Relaxed structures: HfW2C2

In HfW2C2, a fraction x of the Hf atoms was replaced by Ta. Every composition used one cell of 10 atoms with 2 of these sites, and the atoms and the lattice relaxed.

HfW2C2 (C2/m), relaxed in PBEsol (our DFT code):
{"group": "C2/m", "cell": {"a": 5.337, "b": 3.078, "c": 7.612, "beta": 103.64}, "sites": [["C", "4i", 0.1026, 0.5, 0.8086], ["Hf", "2a", 0, 0, 0], ["W", "4i", 0.2162, 0, 0.6529]]}

HfW2C2 (C2/m), relaxed in SG4 (VASP):
{"group": "C2/m", "cell": {"a": 5.331, "b": 3.074, "c": 7.623, "beta": 103.61}, "sites": [["C", "4i", 0.1028, 0.5, 0.8094], ["Hf", "2a", 0, 0, 0], ["W", "4i", 0.2163, 0, 0.6532]]}

HfW2C2 (C2/m), relaxed in r2SCAN (our DFT code):
{"group": "C2/m", "cell": {"a": 5.366, "b": 3.094, "c": 7.646, "beta": 103.67}, "sites": [["C", "4i", 0.1025, 0.5, 0.8085], ["Hf", "2a", 0, 0, 0], ["W", "4i", 0.2156, 0, 0.6526]]}

HfTaW4C4 (P2/m), relaxed in SG4 (VASP):
{"group": "P2/m", "cell": {"a": 5.29, "b": 3.049, "c": 7.616, "beta": 103.53}, "sites": [["C", "2m", 0.3921, 0, 0.1866], ["C", "2n", 0.1016, 0.5, 0.8161], ["Hf", "1e", 0.5, 0.5, 0], ["Ta", "1a", 0, 0, 0], ["W", "2m", 0.2169, 0, 0.6572], ["W", "2n", 0.2811, 0.5, 0.346]]}

HfTaW4C4 (P2/m), relaxed in r2SCAN (our DFT code):
{"group": "P2/m", "cell": {"a": 5.319, "b": 3.065, "c": 7.642, "beta": 103.63}, "sites": [["C", "2m", 0.3922, 0, 0.1871], ["C", "2n", 0.1009, 0.5, 0.8158], ["Hf", "1e", 0.5, 0.5, 0], ["Ta", "1a", 0, 0, 0], ["W", "2m", 0.2152, 0, 0.6566], ["W", "2n", 0.282, 0.5, 0.3464]]}

HfTaW4C4 (P2/m), relaxed in HISS (our DFT code):
{"group": "P2/m", "cell": {"a": 5.273, "b": 3.039, "c": 7.623, "beta": 103.61}, "sites": [["C", "2m", 0.3919, 0, 0.1865], ["C", "2n", 0.1006, 0.5, 0.8167], ["Hf", "1e", 0.5, 0.5, 0], ["Ta", "1a", 0, 0, 0], ["W", "2m", 0.2145, 0, 0.6578], ["W", "2n", 0.2823, 0.5, 0.3456]]}

HfTaW4C4 (P2/m), relaxed in HSE06 (our DFT code):
{"group": "P2/m", "cell": {"a": 5.294, "b": 3.051, "c": 7.64, "beta": 103.61}, "sites": [["C", "2m", 0.3919, 0, 0.1869], ["C", "2n", 0.1006, 0.5, 0.8163], ["Hf", "1e", 0.5, 0.5, 0], ["Ta", "1a", 0, 0, 0], ["W", "2m", 0.2148, 0, 0.6573], ["W", "2n", 0.2821, 0.5, 0.3461]]}

TaW2C2 (C2/m), relaxed in SG4 (VASP):
{"group": "C2/m", "cell": {"a": 5.268, "b": 3.039, "c": 7.56, "beta": 103.32}, "sites": [["C", "4i", 0.1066, 0.5, 0.8186], ["Ta", "2a", 0, 0, 0], ["W", "4i", 0.2203, 0, 0.6582]]}

TaW2C2 (C2/m), relaxed in HISS (our DFT code):
{"group": "C2/m", "cell": {"a": 5.25, "b": 3.026, "c": 7.549, "beta": 103.32}, "sites": [["C", "4i", 0.1068, 0.5, 0.8192], ["Ta", "2a", 0, 0, 0], ["W", "4i", 0.2204, 0, 0.6591]]}
